Relaxed structures: Au3AgSn3

In Au3AgSn3, a fraction x of the Ag atoms was replaced by Cu. Every composition used one cell of 14 atoms with 2 of these sites, and the atoms and the lattice relaxed.

Au3AgSn3 (R-3), relaxed in PBEsol:
{"group": "R-3", "cell": {"a": 8.04, "c": 17.213}, "sites": [["Ag", "6c", 0, 0, 0.1593], ["Au", "18f", 0.0134, 0.371, 0.4281], ["Sn", "18f", 0.0112, 0.3019, 0.5964]]}

Au3AgSn3 (R-3), relaxed in r2SCAN+SOC:
{"group": "R-3", "cell": {"a": 8.08, "c": 17.377}, "sites": [["Ag", "6c", 0, 0, 0.1616], ["Au", "18f", 0.0113, 0.3661, 0.4251], ["Sn", "18f", 0.0095, 0.3059, 0.5947]]}

Au3AgSn3 (R-3), relaxed in HSE06:
{"group": "R-3", "cell": {"a": 8.125, "c": 17.406}, "sites": [["Ag", "6c", 0, 0, 0.161], ["Au", "18f", 0.0104, 0.3646, 0.4269], ["Sn", "18f", 0.0085, 0.3058, 0.5958]]}

Au3AgSn3 (R-3), relaxed in HSEsol:
{"group": "R-3", "cell": {"a": 8.021, "c": 17.133}, "sites": [["Ag", "6c", 0, 0, 0.1591], ["Au", "18f", 0.0132, 0.37, 0.4278], ["Sn", "18f", 0.0105, 0.3018, 0.5962]]}

Au6CuAgSn6 (R3), relaxed in PBEsol:
{"group": "R3", "cell": {"a": 7.922, "c": 17.09}, "sites": [["Ag", "3a", 0, 0, 0.8479], ["Au", "9b", 0.0055, 0.3827, 0.4318], ["Au", "9b", 0.0632, 0.6899, 0.9009], ["Cu", "3a", 0, 0, 0.1526], ["Sn", "9b", 0.0287, 0.2975, 0.5993], ["Sn", "9b", 0.0588, 0.6738, 0.0678]]}

Au6CuAgSn6 (R3), relaxed in r2SCAN+SOC:
{"group": "R3", "cell": {"a": 7.981, "c": 17.245}, "sites": [["Ag", "3a", 0, 0, 0.8419], ["Au", "9b", 0.0401, 0.3339, 0.7624], ["Au", "9b", 0.0527, 0.6856, 0.9035], ["Cu", "3a", 0, 0, 0.1587], ["Sn", "9b", 0.0246, 0.3053, 0.5975], ["Sn", "9b", 0.0471, 0.6697, 0.0697]]}

Au6CuAgSn6 (R3), relaxed in HSE06:
{"group": "R3", "cell": {"a": 8.021, "c": 17.25}, "sites": [["Ag", "3a", 0, 0, 0.8445], ["Au", "9b", 0.0028, 0.3748, 0.4309], ["Au", "9b", 0.0549, 0.6885, 0.902], ["Cu", "3a", 0, 0, 0.1555], ["Sn", "9b", 0.0232, 0.3004, 0.5986], ["Sn", "9b", 0.0497, 0.6717, 0.0686]]}

Au6CuAgSn6 (R3), relaxed in HSEsol:
{"group": "R3", "cell": {"a": 7.911, "c": 16.962}, "sites": [["Ag", "3a", 0, 0, 0.8499], ["Au", "9b", 0.0093, 0.3818, 0.432], ["Au", "9b", 0.0638, 0.6912, 0.901], ["Cu", "3a", 0, 0, 0.15], ["Sn", "9b", 0.0265, 0.2945, 0.5992], ["Sn", "9b", 0.0573, 0.6758, 0.0678]]}

Au3CuSn3 (R-3), relaxed in PBEsol:
{"group": "R-3", "cell": {"a": 7.805, "c": 17.048}, "sites": [["Au", "18f", 0.0331, 0.4032, 0.4343], ["Cu", "6c", 0, 0, 0.1459], ["Sn", "18f", 0.0253, 0.2836, 0.6005]]}

Au3CuSn3 (R-3), relaxed in r2SCAN+SOC:
{"group": "R-3", "cell": {"a": 7.879, "c": 17.161}, "sites": [["Au", "18f", 0.0245, 0.3917, 0.4325], ["Cu", "6c", 0, 0, 0.1539], ["Sn", "18f", 0.0199, 0.2915, 0.599]]}

Au3CuSn3 (R-3), relaxed in HSE06:
{"group": "R-3", "cell": {"a": 7.91, "c": 17.161}, "sites": [["Au", "18f", 0.0275, 0.3955, 0.434], ["Cu", "6c", 0, 0, 0.1481], ["Sn", "18f", 0.0207, 0.2873, 0.6002]]}

Au3CuSn3 (R-3), relaxed in HSEsol:
{"group": "R-3", "cell": {"a": 7.806, "c": 16.933}, "sites": [["Au", "18f", 0.0312, 0.3995, 0.4344], ["Cu", "6c", 0, 0, 0.1453], ["Sn", "18f", 0.0229, 0.2852, 0.6003]]}
